Relaxed structures: Ga2BP3

In Ga2BP3, a fraction x of the Ga atoms was replaced by Al. Every composition used one cell of 12 atoms with 4 of these sites, and the atoms and the lattice relaxed.

Al2BP3 (Pm), relaxed in PBE (VASP):
{"group": "Pm", "cell": {"a": 6.437, "b": 3.632, "c": 9.022, "beta": 91.38}, "sites": [["Al", "1a", 0.673, 0, 0.6642], ["Al", "1b", 0.1695, 0.5, 0.6671], ["Al", "1b", 0.5024, 0.5, 0.0143], ["Al", "1b", 0.8292, 0.5, 0.3207], ["B", "1a", 0.0131, 0, 0.0022], ["B", "1a", 0.3192, 0, 0.3275], ["P", "1a", 0.0084, 0, 0.7763], ["P", "1a", 0.3042, 0, 0.1029], ["P", "1a", 0.6252, 0, 0.3983], ["P", "1b", 0.1838, 0.5, 0.4045], ["P", "1b", 0.503, 0.5, 0.7577], ["P", "1b", 0.869, 0.5, 0.0644]]}
